Relaxed structures: Au4Cu3In

One point defect at a time was put into Au4Cu3In: Cu-on-In antisite; Cu-on-Au antisite. The perfect cell has 32 atoms. Its lattice was held, and the atoms relaxed.

Au4Cu3In (C2/m), relaxed in r2SCAN:
{"group": "C2/m", "cell": {"a": 5.95, "b": 5.95, "c": 7.702, "beta": 112.72}, "sites": [["Au", "8j", 0.116, 0.2496, 0.7323], ["Cu", "2a", 0, 0, 0], ["Cu", "4i", 0.2496, 0, 0.4976], ["In", "2b", 0, 0.5, 0]]}

Au4Cu3In (started in C2/m), relaxed in PBEsol (doubtful: it relaxed to a cell whose proportions differ from the given one's by over 8%):
{"group": "I4/mmm", "cell": {"a": 4.085, "c": 14.739}, "sites": [["Au", "8g", 0, 0.5, 0.1332], ["Cu", "2a", 0, 0, 0], ["Cu", "4e", 0, 0, 0.2489], ["In", "2b", 0, 0, 0.5]]}

Au4Cu3In (C2/m), relaxed in r2SCAN+D3(BJ):
{"group": "C2/m", "cell": {"a": 5.879, "b": 5.879, "c": 7.715, "beta": 112.4}, "sites": [["Au", "8j", 0.1166, 0.2502, 0.733], ["Cu", "2a", 0, 0, 0], ["Cu", "4i", 0.2484, 0, 0.4978], ["In", "2b", 0, 0.5, 0]]}

A neutral Cu-on-In antisite in Au4Cu3In (C2/m), 32-atom cell, relaxed in r2SCAN:
{"group": "C2/m", "cell": {"a": 11.9, "b": 11.9, "c": 7.702, "beta": 112.72}, "sites": [["Au", "8j", 0.0573, 0.3745, 0.7286], ["Au", "8j", 0.0582, 0.1215, 0.745], ["Au", "8j", 0.1857, 0.122, 0.2579], ["Au", "8j", 0.192, 0.3743, 0.2688], ["Cu", "2a", 0, 0, 0], ["Cu", "4g", 0, 0.2473, 0], ["Cu", "4i", 0.1227, 0, 0.5025], ["Cu", "4i", 0.1295, 0.5, 0.5047], ["Cu", "4i", 0.2478, 0, 0.0022], ["Cu", "8j", 0.1242, 0.2466, 0.4996], ["In", "2b", 0, 0.5, 0], ["In", "4e", 0.25, 0.25, 0]]}

A neutral Cu-on-In antisite in Au4Cu3In (C2/m), 32-atom cell, relaxed in PBEsol (doubtful: it relaxed to a cell whose proportions differ from the given one's by over 8%):
{"group": "C2/m", "cell": {"a": 11.555, "b": 11.555, "c": 7.915, "beta": 111.41}, "sites": [["Au", "8j", 0.0577, 0.3745, 0.7305], ["Au", "8j", 0.0583, 0.1223, 0.7436], ["Au", "8j", 0.1865, 0.1224, 0.2576], ["Au", "8j", 0.1917, 0.3744, 0.2664], ["Cu", "2a", 0, 0, 0], ["Cu", "4g", 0, 0.245, 0], ["Cu", "4i", 0.123, 0, 0.5018], ["Cu", "4i", 0.1291, 0.5, 0.5038], ["Cu", "4i", 0.2453, 0, 0.0012], ["Cu", "8j", 0.1249, 0.247, 0.4995], ["In", "2b", 0, 0.5, 0], ["In", "4e", 0.25, 0.25, 0]]}

A neutral Cu-on-In antisite in Au4Cu3In (C2/m), 32-atom cell, relaxed in r2SCAN+D3(BJ):
{"group": "C2/m", "cell": {"a": 11.757, "b": 11.757, "c": 7.715, "beta": 112.4}, "sites": [["Au", "8j", 0.0576, 0.3745, 0.7296], ["Au", "8j", 0.0583, 0.1218, 0.745], ["Au", "8j", 0.186, 0.1221, 0.2577], ["Au", "8j", 0.1919, 0.3743, 0.2679], ["Cu", "2a", 0, 0, 0], ["Cu", "4g", 0, 0.2475, 0], ["Cu", "4i", 0.1226, 0, 0.5024], ["Cu", "4i", 0.1293, 0.5, 0.5042], ["Cu", "4i", 0.2478, 0, 0.0016], ["Cu", "8j", 0.1243, 0.2467, 0.4996], ["In", "2b", 0, 0.5, 0], ["In", "4e", 0.25, 0.25, 0]]}

A neutral Cu-on-Au antisite in Au4Cu3In (C2/m), 32-atom cell, relaxed in r2SCAN:
32
Lattice="-2.1036 -2.1036 7.1046 8.4146 0 0 0 8.4146 0" pbc="T T T"
Cu 8.392 0.035 0.006
Cu 4.217 0.06 0.04
In 6.301 2.034 0.02
In 2.113 2.167 0.024
Cu 4.192 4.146 0.047
Cu 0.028 4.17 0.013
In 2.191 6.233 0.003
In 6.224 6.396 0.001
Au 2.144 0.031 1.842
Au 6.267 4.176 1.834
Au -0.002 6.309 1.764
Cu 4.213 2.097 1.864
Au 6.256 0.037 1.951
Au 0 2.099 1.995
Au 2.151 4.176 1.951
Au 4.21 6.31 2.034
Cu 0.019 -0.104 3.51
Cu 4.173 0.153 3.529
Cu 2.251 2.067 3.541
Cu 4.256 4.05 3.52
Cu -0.051 4.3 3.505
Cu 1.996 6.357 3.545
Cu 6.176 2.143 3.556
Cu 6.422 6.281 3.559
Au -0.001 2.102 5.071
Au 2.1 4.211 5.128
Au 4.211 6.311 5.073
Au 2.096 0.004 5.223
Au 6.314 0.001 5.195
Au 4.211 2.109 5.337
Au 6.315 4.212 5.264
Au 0.002 6.304 5.309

A neutral Cu-on-Au antisite in Au4Cu3In (C2/m), 32-atom cell, relaxed in PBEsol (doubtful: it relaxed to a cell whose proportions differ from the given one's by over 8%):
32
Lattice="-2.0427 -2.0427 7.3695 8.171 0 0 0 8.171 0" pbc="T T T"
Cu 4.083 0.049 0.034
Cu 8.167 0.02 0.01
In 6.115 1.983 0.02
In 2.056 2.096 0.022
Cu 4.085 4.036 0.044
Cu 0.01 4.065 0.016
In 2.117 6.066 0.006
In 6.054 6.198 0.004
Au -0.003 6.129 1.846
Au 2.088 0.035 1.917
Cu 4.089 2.041 1.931
Au 6.086 4.049 1.913
Au 6.079 0.037 1.992
Au 2.091 4.049 1.996
Au -0.001 2.042 2.052
Au 4.088 6.128 2.098
Cu 0.011 -0.085 3.644
Cu -0.035 4.17 3.641
Cu 4.069 0.14 3.66
Cu 2.167 2.015 3.675
Cu 6.009 2.064 3.69
Cu 4.122 3.945 3.656
Cu 6.227 6.107 3.691
Cu 1.942 6.158 3.676
Au -0.002 2.043 5.285
Au 2.04 4.087 5.345
Au 4.086 6.129 5.276
Au 2.038 0 5.41
Au 6.131 -0.002 5.407
Au 4.086 2.046 5.527
Au 6.132 4.086 5.451
Au 0 6.125 5.499

A neutral Cu-on-Au antisite in Au4Cu3In (C2/m), 32-atom cell, relaxed in r2SCAN+D3(BJ):
32
Lattice="-2.0784 -2.0784 7.1331 8.3138 0 0 0 8.3138 0" pbc="T T T"
Cu 8.292 0.036 0.007
Cu 4.166 0.057 0.039
In 6.23 2.005 0.022
In 2.084 2.145 0.025
Cu 0.029 4.119 0.013
Cu 4.141 4.1 0.047
In 2.169 6.155 0.003
In 6.143 6.323 0.002
Au 2.118 0.03 1.838
Au 6.194 4.126 1.832
Au -0.003 6.233 1.765
Cu 4.162 2.073 1.859
Au 6.185 0.036 1.959
Au 0 2.075 2.004
Au 2.126 4.125 1.961
Au 4.16 6.235 2.043
Cu 0.025 -0.105 3.526
Cu 4.12 0.155 3.542
Cu 4.211 3.999 3.536
Cu -0.055 4.254 3.523
Cu 2.225 2.036 3.552
Cu 6.099 2.121 3.568
Cu 6.348 6.198 3.573
Cu 1.966 6.285 3.557
Au -0.002 2.077 5.093
Au 2.074 4.16 5.147
Au 4.16 6.236 5.092
Au 6.238 -0.001 5.212
Au 2.072 0.004 5.253
Au 6.238 4.159 5.298
Au 0.002 6.23 5.339
Au 4.16 2.084 5.367
